Relaxed structures: Ti4Al3

A uniaxial stress strained Ti4Al3 along [11-20]. Positive strain is tensile. The atoms and the rest of the lattice relaxed, so that the only stress is the imposed one.

Ti4Al3 (P6/mmm), relaxed in PBEsol:
{"group": "P6/mmm", "cell": {"a": 5.131, "c": 4.881}, "sites": [["Al", "3g", 0, 0.5, 0.5], ["Ti", "2c", "1/3", "2/3", 0], ["Ti", "2e", 0, 0, 0.2295]]}

Ti4Al3 (P6/mmm), relaxed in HSE06:
{"group": "P6/mmm", "cell": {"a": 5.131, "c": 4.933}, "sites": [["Al", "3g", 0, 0.5, 0.5], ["Ti", "2c", "1/3", "2/3", 0], ["Ti", "2e", 0, 0, 0.229]]}

Ti4Al3 (P6/mmm), -1% uniaxial strain along [11-20], relaxed in r2SCAN:
{"group": "Cmmm", "cell": {"a": 5.096, "b": 8.926, "c": 4.944}, "sites": [["Al", "2c", 0, 0.5, 0.5], ["Al", "4f", 0.25, 0.25, 0.5], ["Ti", "4i", 0, 0.3338, 0], ["Ti", "4k", 0, 0, 0.2299]]}

Ti4Al3 (P6/mmm), -1% uniaxial strain along [11-20], relaxed in PBEsol:
{"group": "Cmmm", "cell": {"a": 5.08, "b": 8.898, "c": 4.892}, "sites": [["Al", "2c", 0, 0.5, 0.5], ["Al", "4f", 0.25, 0.25, 0.5], ["Ti", "4i", 0, 0.3339, 0], ["Ti", "4k", 0, 0, 0.2292]]}

Ti4Al3 (P6/mmm), -1% uniaxial strain along [11-20], relaxed in HSE06:
{"group": "Cmmm", "cell": {"a": 5.08, "b": 8.897, "c": 4.944}, "sites": [["Al", "2c", 0, 0.5, 0.5], ["Al", "4f", 0.25, 0.25, 0.5], ["Ti", "4i", 0, 0.3338, 0], ["Ti", "4k", 0, 0, 0.2288]]}

Ti4Al3 (P6/mmm), +1% uniaxial strain along [11-20], relaxed in r2SCAN:
{"group": "Cmmm", "cell": {"a": 5.199, "b": 8.907, "c": 4.92}, "sites": [["Al", "2c", 0, 0.5, 0.5], ["Al", "4f", 0.25, 0.25, 0.5], ["Ti", "4i", 0, 0.3328, 0], ["Ti", "4k", 0, 0, 0.2303]]}

Ti4Al3 (P6/mmm), +1% uniaxial strain along [11-20], relaxed in PBEsol:
{"group": "Cmmm", "cell": {"a": 5.182, "b": 8.877, "c": 4.87}, "sites": [["Al", "2c", 0, 0.5, 0.5], ["Al", "4f", 0.25, 0.25, 0.5], ["Ti", "4i", 0, 0.3328, 0], ["Ti", "4k", 0, 0, 0.2298]]}

Ti4Al3 (P6/mmm), +1% uniaxial strain along [11-20], relaxed in HSE06:
{"group": "Cmmm", "cell": {"a": 5.183, "b": 8.879, "c": 4.923}, "sites": [["Al", "2c", 0, 0.5, 0.5], ["Al", "4f", 0.25, 0.25, 0.5], ["Ti", "4i", 0, 0.3328, 0], ["Ti", "4k", 0, 0, 0.2292]]}

Ti4Al3 (P6/mmm), +2% uniaxial strain along [11-20], relaxed in r2SCAN:
{"group": "Cmmm", "cell": {"a": 5.251, "b": 8.899, "c": 4.908}, "sites": [["Al", "2c", 0, 0.5, 0.5], ["Al", "4f", 0.25, 0.25, 0.5], ["Ti", "4i", 0, 0.3323, 0], ["Ti", "4k", 0, 0, 0.2304]]}

Ti4Al3 (P6/mmm), +2% uniaxial strain along [11-20], relaxed in PBEsol:
{"group": "Cmmm", "cell": {"a": 5.234, "b": 8.867, "c": 4.859}, "sites": [["Al", "2c", 0, 0.5, 0.5], ["Al", "4f", 0.25, 0.25, 0.5], ["Ti", "4i", 0, 0.3323, 0], ["Ti", "4k", 0, 0, 0.23]]}

Ti4Al3 (P6/mmm), +2% uniaxial strain along [11-20], relaxed in HSE06:
{"group": "Cmmm", "cell": {"a": 5.234, "b": 8.87, "c": 4.912}, "sites": [["Al", "2c", 0, 0.5, 0.5], ["Al", "4f", 0.25, 0.25, 0.5], ["Ti", "4i", 0, 0.3322, 0], ["Ti", "4k", 0, 0, 0.2295]]}

Ti4Al3 (P6/mmm), +2% uniaxial strain along [11-20], other dimensions held, relaxed in r2SCAN:
{"group": "Cmmm", "cell": {"a": 5.251, "b": 8.917, "c": 4.932}, "sites": [["Al", "2c", 0, 0.5, 0.5], ["Al", "4f", 0.25, 0.25, 0.5], ["Ti", "4i", 0, 0.3324, 0], ["Ti", "4k", 0, 0, 0.2306]]}

Ti4Al3 (P6/mmm), +2% uniaxial strain along [11-20], other dimensions held, relaxed in PBEsol:
{"group": "Cmmm", "cell": {"a": 5.234, "b": 8.887, "c": 4.881}, "sites": [["Al", "2c", 0, 0.5, 0.5], ["Al", "4f", 0.25, 0.25, 0.5], ["Ti", "4i", 0, 0.3324, 0], ["Ti", "4k", 0, 0, 0.2301]]}

Ti4Al3 (P6/mmm), +2% uniaxial strain along [11-20], other dimensions held, relaxed in HSE06:
{"group": "Cmmm", "cell": {"a": 5.234, "b": 8.888, "c": 4.933}, "sites": [["Al", "2c", 0, 0.5, 0.5], ["Al", "4f", 0.25, 0.25, 0.5], ["Ti", "4i", 0, 0.3323, 0], ["Ti", "4k", 0, 0, 0.2297]]}
